Relaxed structures: NiTi2

Films of NiTi2 with (111) faces were cut to different thicknesses. Each has the bulk's composition, and bare surfaces. The in-plane lattice was held at the bulk's, and all atoms relaxed.

The (111) surface of NiTi2 (Fm-3m), 6.7 Å film, relaxed in PBEsol (VASP):
6
Lattice="4.0764 0 0 -2.0382 3.5302 0 0 0 17.9954" pbc="T T F"
Ti 0 0 6.573
Ni 0 2.353 7.324
Ti 2.038 1.177 8.193
Ti 0 2.353 9.802
Ni 2.038 1.177 10.672
Ti 0 0 11.422

The (111) surface of NiTi2 (Fm-3m), 10.0 Å film, relaxed in PBEsol (VASP):
9
Lattice="4.0764 0 0 -2.0382 3.5302 0 0 0 21.3256" pbc="T T F"
Ti 0 0 6.571
Ni 0 2.353 7.338
Ti 2.038 1.177 8.172
Ti 0 2.353 9.81
Ni 2.038 1.177 10.663
Ti 0 0 11.515
Ti 2.038 1.177 13.154
Ni 0 0 13.987
Ti 0 2.353 14.755

The (111) surface of NiTi2 (Fm-3m), 13.3 Å film, relaxed in PBEsol (VASP):
12
Lattice="4.0764 0 0 -2.0382 3.5302 0 0 0 24.6558" pbc="T T F"
Ti 0 0 6.567
Ni 0 2.353 7.327
Ti 2.038 1.177 8.16
Ti 0 2.353 9.796
Ni 2.038 1.177 10.677
Ti 0 0 11.491
Ti 2.038 1.177 13.165
Ni 0 0 13.979
Ti 0 2.353 14.859
Ti 0 0 16.495
Ni 0 2.353 17.329
Ti 2.038 1.177 18.088

The (111) surface of NiTi2 (Fm-3m), 16.7 Å film, relaxed in PBEsol (VASP):
15
Lattice="4.0764 0 0 -2.0382 3.5302 0 0 0 27.9861" pbc="T T F"
Ti 0 0 6.561
Ni 0 2.353 7.324
Ti 2.038 1.177 8.159
Ti 0 2.353 9.795
Ni 2.038 1.177 10.668
Ti 0 0 11.481
Ti 2.038 1.177 13.151
Ni 0 0 13.993
Ti 0 2.353 14.835
Ti 0 0 16.506
Ni 0 2.353 17.318
Ti 2.038 1.177 18.191
Ti 0 2.353 19.827
Ni 2.038 1.177 20.662
Ti 0 0 21.425
